Computed properties of TaTi2Nb3Pt2 (C2)

This crystal was derived from Nb3Pt (Pm-3n) by making a 1 + 1 superlattice of Nb and Ta (111) planes, then replacing 66.7% of the Ta by Ti in an ordered pattern.

Structure relaxed by r2SCAN in the program VASP. Relaxed separately: PBEsol (VASP).

Computing times, on virtual CPUs of a shared Intel Xeon server
Method | k-points | One run
r2SCAN (VASP) | 7×7×7 | not given
PBEsol (VASP) | 7×7×7 | not given
PBEsol+DMFT (w2dynamics) | 8×8×8 | 16 min on 16 CPUs
One run is the wall time to compute the 8-atom cell from scratch, at fixed geometry with those k-points, plus any analysis of its bands, orbitals and charges, which differs between methods. DMFT's k-points and times are for primitive cells, which can have fewer atoms, and one run covers its bands and all the iterations of its loop.

Optical values are for the mean permittivity over polarisations, from direct transitions, broadened by 0.1 eV or more, and lack excitons, local fields and phonons. They have a k-mesh of their own (10×10×10), which can leave them a few per cent off. Free electrons have Gaussian fillings of 0.2 eV here, and an assumed damping of 0.1 eV. In tests on known metals, the reflectance of orange or red light was typically 5 points off, but up to 30 in coloured ones such as copper and gold. In tests on known crystals, the index and extinction at 193 nm were typically 0.1 off, and at times 0.6. The density of states is a broadened average over interpolated bands, and can be 20% or more from the value at the Fermi level itself.

Property | r2SCAN | PBEsol
Formation energy (eV/atom) | −0.590 | −0.554
Volume per atom (Å³) | 16.78 | 16.39
Reflectance at 589 nm (%) | 67.2 | 69.1
Refractive index at 589 nm | 3.71 | 3.58
Extinction coefficient at 193 nm | 2.58 | 2.70
Density of states within 0.4 eV of E_F (states/eV per atom) | 0.70 | 0.77

It has no band gap in r2SCAN, and the states at the Fermi level are mainly Nb d and Ti d. Dynamical mean-field theory (PBEsol+DMFT in w2dynamics; U = 3 eV and J = 0.48 eV on Nb d; U = 3.7 eV and J = 0.57 eV on Ti d) describes the paramagnet at 600 K. Such results depend on U and J. The paramagnet is a Fermi liquid. It has a mass enhancement of 1.1 and no large unscreened d moment.

Its r2SCAN energy of mixing from Ta3Nb3Pt2 and Ti3Nb3Pt2 in the R32 structure is −11 meV/atom.

Monoclinic, C2 (No. 5), with a = 7.225 Å, b = 7.204 Å, c = 5.157 Å, β = 90.0°
Ti 4c (0.124, 0.874, 1/4)
Nb 4c (0.126, 0.125, 0.749), 2b (0, 0.501, 1/2)
Ta 2a (0, 0.501, 0)
Pt 4c (0.254, 0.250, 0.248)